Relaxed structures: RbCl

In RbCl, one Rb atom in 14 (site 1 of 2) was replaced by Sr, Cs or Ba. All runs used one cell of 28 atoms, in which the atoms and the lattice relaxed.

Sr substituting for Rb (site 1 of 2) in RbCl (R3m), 1 in 14, spin-polarized, relaxed in r2SCAN:
{"group": "R3", "cell": {"a": 12.181, "c": 23.942}, "sites": [["Cl", "3a", 0, 0, 0.4169], ["Cl", "3a", 0, 0, 0.5859], ["Cl", "9b", 0.0416, 0.8303, 0.0741], ["Cl", "9b", 0.0486, 0.8085, 0.2514], ["Cl", "9b", 0.1431, 0.4296, 0.4184], ["Cl", "9b", 0.1646, 0.4563, 0.5941], ["Rb", "3a", 0, 0, 0.173], ["Rb", "9b", 0.0462, 0.8104, 0.6671], ["Rb", "9b", 0.0481, 0.8075, 0.8348], ["Rb", "9b", 0.1417, 0.4304, 0.1691], ["Rb", "9b", 0.1432, 0.4306, 0.0006], ["Sr", "3a", 0, 0, 0.0009]]}

Sr substituting for Rb (site 1 of 2) in RbCl (R3m), 1 in 14, spin-polarized, relaxed in PBEsol (doubtful):
{"group": "R3", "cell": {"a": 12.04, "c": 23.712}, "sites": [["Cl", "3a", 0, 0, 0.417], ["Cl", "3a", 0, 0, 0.5852], ["Cl", "9b", 0.0426, 0.83, 0.0743], ["Cl", "9b", 0.0498, 0.8085, 0.2514], ["Cl", "9b", 0.1438, 0.4272, 0.4184], ["Cl", "9b", 0.1642, 0.4549, 0.5942], ["Rb", "3a", 0, 0, 0.1727], ["Rb", "9b", 0.0473, 0.8114, 0.6673], ["Rb", "9b", 0.0498, 0.81, 0.8353], ["Rb", "9b", 0.1415, 0.4295, 0.169], ["Rb", "9b", 0.1437, 0.4302, 0.0002], ["Sr", "3a", 0, 0, 0.0011]]}

Sr substituting for Rb (site 1 of 2) in RbCl (R3m), 1 in 14, spin-polarized, relaxed in r2SCAN+D4:
{"group": "R3", "cell": {"a": 12.13, "c": 23.874}, "sites": [["Cl", "3a", 0, 0, 0.414], ["Cl", "3a", 0, 0, 0.583], ["Cl", "9b", 0.0415, 0.2108, 0.0727], ["Cl", "9b", 0.0461, 0.2367, 0.2483], ["Cl", "9b", 0.1418, 0.7145, 0.4152], ["Cl", "9b", 0.1633, 0.7085, 0.5924], ["Rb", "3a", 0, 0, 0.827], ["Rb", "9b", 0.0447, 0.2364, 0.4974], ["Rb", "9b", 0.0456, 0.236, 0.666], ["Rb", "9b", 0.1403, 0.7142, 0.832], ["Rb", "9b", 0.1435, 0.7126, 0.9996], ["Sr", "3a", 0, 0, 0.9991]]}

Cs substituting for Rb (site 1 of 2) in RbCl (R3m), 1 in 14, relaxed in r2SCAN:
{"group": "R3", "cell": {"a": 12.113, "c": 24.197}, "sites": [["Cl", "3a", 0, 0, 0.4143], ["Cl", "3a", 0, 0, 0.5835], ["Cl", "9b", 0.0458, 0.2376, 0.2496], ["Cl", "9b", 0.0493, 0.2457, 0.0831], ["Cl", "9b", 0.1363, 0.7151, 0.5807], ["Cl", "9b", 0.1418, 0.7124, 0.4143], ["Cs", "3a", 0, 0, 0.9989], ["Rb", "3a", 0, 0, 0.8306], ["Rb", "9b", 0.0459, 0.2368, 0.666], ["Rb", "9b", 0.0489, 0.2362, 0.4981], ["Rb", "9b", 0.1427, 0.7124, 0.9993], ["Rb", "9b", 0.1434, 0.7134, 0.8311]]}

Cs substituting for Rb (site 1 of 2) in RbCl (R3m), 1 in 14, relaxed in PBEsol:
{"group": "R3", "cell": {"a": 11.991, "c": 23.869}, "sites": [["Cl", "3a", 0, 0, 0.4167], ["Cl", "3a", 0, 0, 0.5856], ["Cl", "9b", 0.0459, 0.8086, 0.2522], ["Cl", "9b", 0.0484, 0.8037, 0.0859], ["Cl", "9b", 0.1375, 0.4217, 0.5836], ["Cl", "9b", 0.1417, 0.4291, 0.4171], ["Cs", "3a", 0, 0, 0.001], ["Rb", "3a", 0, 0, 0.1696], ["Rb", "9b", 0.0459, 0.8095, 0.6673], ["Rb", "9b", 0.0469, 0.8099, 0.8356], ["Rb", "9b", 0.1425, 0.4299, 0.0006], ["Rb", "9b", 0.1456, 0.4302, 0.1687]]}

Cs substituting for Rb (site 1 of 2) in RbCl (R3m), 1 in 14, relaxed in r2SCAN+D4:
{"group": "R3", "cell": {"a": 12.058, "c": 24.137}, "sites": [["Cl", "3a", 0, 0, 0.4142], ["Cl", "3a", 0, 0, 0.5835], ["Cl", "9b", 0.0458, 0.2377, 0.2496], ["Cl", "9b", 0.0494, 0.2459, 0.0831], ["Cl", "9b", 0.1362, 0.715, 0.5807], ["Cl", "9b", 0.1418, 0.7124, 0.4144], ["Cs", "3a", 0, 0, 0.9988], ["Rb", "3a", 0, 0, 0.8307], ["Rb", "9b", 0.0459, 0.2368, 0.666], ["Rb", "9b", 0.0489, 0.2361, 0.4981], ["Rb", "9b", 0.1427, 0.7124, 0.9992], ["Rb", "9b", 0.1435, 0.7134, 0.8311]]}

Ba substituting for Rb (site 1 of 2) in RbCl (R3m), 1 in 14, spin-polarized, relaxed in r2SCAN:
{"group": "R3", "cell": {"a": 12.203, "c": 24.139}, "sites": [["Ba", "3a", 0, 0, 0.001], ["Cl", "3a", 0, 0, 0.4175], ["Cl", "3a", 0, 0, 0.5851], ["Cl", "9b", 0.0451, 0.823, 0.0781], ["Cl", "9b", 0.0481, 0.8069, 0.2522], ["Cl", "9b", 0.1428, 0.4277, 0.4175], ["Cl", "9b", 0.1557, 0.4447, 0.5907], ["Rb", "3a", 0, 0, 0.1744], ["Rb", "9b", 0.0452, 0.812, 0.6671], ["Rb", "9b", 0.049, 0.808, 0.8338], ["Rb", "9b", 0.1409, 0.4288, 0.1692], ["Rb", "9b", 0.1442, 0.4331, 0.0006]]}

Ba substituting for Rb (site 1 of 2) in RbCl (R3m), 1 in 14, spin-polarized, relaxed in PBEsol:
{"group": "R3", "cell": {"a": 12.078, "c": 23.853}, "sites": [["Ba", "3a", 0, 0, 0.0011], ["Cl", "3a", 0, 0, 0.4175], ["Cl", "3a", 0, 0, 0.585], ["Cl", "9b", 0.0447, 0.8232, 0.0779], ["Cl", "9b", 0.0485, 0.8074, 0.2519], ["Cl", "9b", 0.1428, 0.4275, 0.4178], ["Cl", "9b", 0.1563, 0.4454, 0.5909], ["Rb", "3a", 0, 0, 0.1743], ["Rb", "9b", 0.0452, 0.8118, 0.667], ["Rb", "9b", 0.0491, 0.8084, 0.8341], ["Rb", "9b", 0.1412, 0.4292, 0.1692], ["Rb", "9b", 0.1442, 0.4329, 0.0005]]}

Ba substituting for Rb (site 1 of 2) in RbCl (R3m), 1 in 14, spin-polarized, relaxed in r2SCAN+D4:
{"group": "R3", "cell": {"a": 12.147, "c": 24.078}, "sites": [["Ba", "3a", 0, 0, 0.9991], ["Cl", "3a", 0, 0, 0.4149], ["Cl", "3a", 0, 0, 0.5823], ["Cl", "9b", 0.0442, 0.2224, 0.0762], ["Cl", "9b", 0.0477, 0.2388, 0.2492], ["Cl", "9b", 0.1404, 0.7143, 0.4144], ["Cl", "9b", 0.1559, 0.7117, 0.5884], ["Rb", "3a", 0, 0, 0.8258], ["Rb", "9b", 0.0443, 0.2334, 0.6659], ["Rb", "9b", 0.0455, 0.238, 0.4974], ["Rb", "9b", 0.1409, 0.7153, 0.833], ["Rb", "9b", 0.1452, 0.7118, 0.9996]]}
